Relaxed structures: SrCaAuAg

The outermost plane of Ag on both faces of a (110) film of SrCaAuAg was replaced by Cu, Zn or Hg. The film has 12 atoms in its cell. They relaxed, at the in-plane lattice that an earlier step gave it.

A (110) film of SrCaAuAg, about 8 Å thick, relaxed in PBEsol (our DFT code):
12
Lattice="7.4027 0 0 0 5.2345 0 0 0 18.2364" pbc="T T F"
Sr 3.685 2.617 6.36
Ag 5.627 0 6.584
Ca 0.02 2.617 6.666
Au 1.8 0 6.77
Ca 3.711 0 9.118
Sr 7.346 0 9.118
Ag 2.036 2.617 9.118
Au 5.356 2.617 9.118
Au 1.8 0 11.466
Ca 0.02 2.617 11.57
Ag 5.627 0 11.653
Sr 3.685 2.617 11.877

A (110) film of SrCaAuAg, about 8 Å thick, relaxed in r2SCAN (VASP):
12
Lattice="7.4027 0 0 0 5.2345 0 0 0 18.2364" pbc="T T F"
Sr 3.689 2.617 6.297
Ag 5.656 0 6.497
Ca 0.024 2.617 6.604
Au 1.782 0 6.719
Ca 3.703 0 9.118
Sr 7.331 0 9.118
Ag 2.033 2.617 9.118
Au 5.346 2.617 9.118
Au 1.782 0 11.517
Ca 0.024 2.617 11.632
Ag 5.656 0 11.739
Sr 3.689 2.617 11.939

A (110) film of SrCaAuAg, about 8 Å thick, with Cu for the outermost Ag, relaxed in PBEsol (our DFT code):
12
Lattice="7.4027 0 0 0 5.2345 0 0 0 18.5154" pbc="T T F"
Sr 3.717 2.617 6.533
Ca 7.396 2.617 6.828
Au 1.825 0 6.926
Cu 5.585 0 6.892
Ca 3.729 0 9.258
Sr 7.338 0 9.258
Ag 2.013 2.617 9.258
Au 5.392 2.617 9.258
Au 1.825 0 11.59
Cu 5.585 0 11.624
Ca 7.396 2.617 11.688
Sr 3.717 2.617 11.982

A (110) film of SrCaAuAg, about 8 Å thick, with Cu for the outermost Ag, relaxed in r2SCAN (VASP):
12
Lattice="7.4027 0 0 0 5.2345 0 0 0 18.5154" pbc="T T F"
Sr 3.721 2.617 6.47
Cu 5.621 0 6.806
Ca 7.396 2.617 6.763
Au 1.8 0 6.873
Ca 3.725 0 9.258
Sr 7.326 0 9.258
Ag 2.012 2.617 9.258
Au 5.382 2.617 9.258
Au 1.8 0 11.642
Cu 5.621 0 11.709
Ca 7.396 2.617 11.752
Sr 3.721 2.617 12.046

A (110) film of SrCaAuAg, about 8 Å thick, with Zn for the outermost Ag, relaxed in PBEsol (our DFT code):
12
Lattice="7.4027 0 0 0 5.2345 0 0 0 18.5154" pbc="T T F"
Sr 3.699 2.617 6.487
Zn 5.649 0 6.664
Ca 0.018 2.617 6.806
Au 1.79 0 6.924
Ca 3.701 0 9.258
Sr 7.311 0 9.258
Ag 2.04 2.617 9.258
Au 5.352 2.617 9.258
Au 1.79 0 11.592
Ca 0.018 2.617 11.71
Zn 5.649 0 11.852
Sr 3.699 2.617 12.029

A (110) film of SrCaAuAg, about 8 Å thick, with Zn for the outermost Ag, relaxed in r2SCAN (VASP):
12
Lattice="7.4027 0 0 0 5.2345 0 0 0 18.5154" pbc="T T F"
Sr 3.714 2.617 6.41
Zn 5.694 0 6.504
Ca 0.01 2.617 6.736
Au 1.77 0 6.884
Ca 3.696 0 9.258
Sr 7.273 0 9.258
Ag 2.023 2.617 9.258
Au 5.346 2.617 9.258
Au 1.77 0 11.631
Ca 0.01 2.617 11.779
Zn 5.694 0 12.012
Sr 3.714 2.617 12.105

A (110) film of SrCaAuAg, about 8 Å thick, with Hg for the outermost Ag, relaxed in PBEsol (our DFT code):
12
Lattice="7.4027 0 0 0 5.2345 0 0 0 18.5154" pbc="T T F"
Hg 5.66 0 6.512
Sr 3.687 2.617 6.459
Ca 0.024 2.617 6.787
Au 1.797 0 6.932
Ca 3.701 0 9.258
Sr 7.297 0 9.258
Ag 2.045 2.617 9.258
Au 5.338 2.617 9.258
Au 1.797 0 11.583
Ca 0.024 2.617 11.729
Hg 5.66 0 12.004
Sr 3.687 2.617 12.056

A (110) film of SrCaAuAg, about 8 Å thick, with Hg for the outermost Ag, relaxed in r2SCAN (VASP):
12
Lattice="7.4027 0 0 0 5.2345 0 0 0 18.5154" pbc="T T F"
Hg 5.685 0 6.377
Sr 3.696 2.617 6.388
Ca 0.023 2.617 6.721
Au 1.79 0 6.892
Ca 3.693 0 9.258
Sr 7.272 0 9.258
Ag 2.027 2.617 9.258
Au 5.334 2.617 9.258
Au 1.79 0 11.624
Ca 0.023 2.617 11.795
Hg 5.685 0 12.138
Sr 3.696 2.617 12.128
